Relaxed structures: SrB6

In SrB6, every Sr atom was replaced by Y, Ba or La. Each began in the structure of SrB6, and the atoms and the lattice relaxed within its symmetry.

LaB6 (Pm-3m), held on the lattice of SrB6, relaxed in PBEsol (GPAW):
{"group": "Pm-3m", "cell": {"a": 4.175}, "sites": [["B", "6f", 0.2001, 0.5, 0.5], ["La", "1a", 0, 0, 0]]}
